Tetragonal Hf7Mo from first principles

This crystal was built from Ta7Mo (I4/mmm) by replacing Ta by Hf.

Method
Structure relaxed by r2SCAN in the program VASP. Relaxed separately: PBEsol (Quantum ESPRESSO) and the machine-learned potential PET-OMat-S.

Computing times, on virtual CPUs of a shared AMD EPYC server
Method | k-points | One run
r2SCAN (VASP) | 8×8×8 | not given
r2SCAN (GPAW) | 8×8×8 | 10 min on 8 CPUs
PBEsol (Quantum ESPRESSO) | 8×8×8 | not given
OFR2 (VASP) | 8×8×8 | not given
LAK (VASP) | 8×8×8 | not given
PET-OMat-S | n/a | under 1 s on 1 CPU
PBEsol+DMFT (w2dynamics) | 8×8×8 | not given
One run is the wall time to compute the 8-atom cell from scratch, at fixed geometry with those k-points, plus any analysis of its bands, orbitals and charges, which differs between methods. DMFT's k-points and times are for primitive cells, which can have fewer atoms, and one run covers its bands and all the iterations of its loop.

A machine-learned potential finds that this structure, once disturbed, distorts and gains at least 41 meV per atom. The density of states is a broadened average over interpolated bands, and can be 20% or more from the value at the Fermi level itself.

Structure
data_Hf7Mo
_symmetry_space_group_name_H-M 'I4/mmm'
_symmetry_Int_Tables_number 139
_cell_length_a 4.856
_cell_length_b 4.856
_cell_length_c 14.267
_cell_angle_alpha 90
_cell_angle_beta 90
_cell_angle_gamma 90
loop_
_atom_site_label
_atom_site_fract_x
_atom_site_fract_y
_atom_site_fract_z
Mo1 0 0 0.5
Hf1 0 0 0
Hf2 0 0 0.2462
Hf3 0 0.5 0.1128

Properties
Formation energy (eV/atom): r2SCAN gives 0.142, PBEsol gives 0.114, PET-OMat-S gives 0.133
Volume per atom (Å³): r2SCAN gives 21.03, PBEsol gives 20.43, PET-OMat-S gives 21.29
Density of states at E_F (states/eV per atom): r2SCAN gives 1.45, PBEsol gives 1.46

It has no band gap in r2SCAN, and the states at the Fermi level are mainly Hf d. Dynamical mean-field theory (PBEsol+DMFT in w2dynamics; U = 3.2 eV and J = 0.53 eV on Mo d) describes the paramagnet at 600 K. Such results depend on U and J. The paramagnet is a Fermi liquid. It has a mass enhancement of 1.0 and no large unscreened d moment.

Stability
At 0 K, PET-OMat-S finds it unstable against strain. In r2SCAN it is unstable against its elements.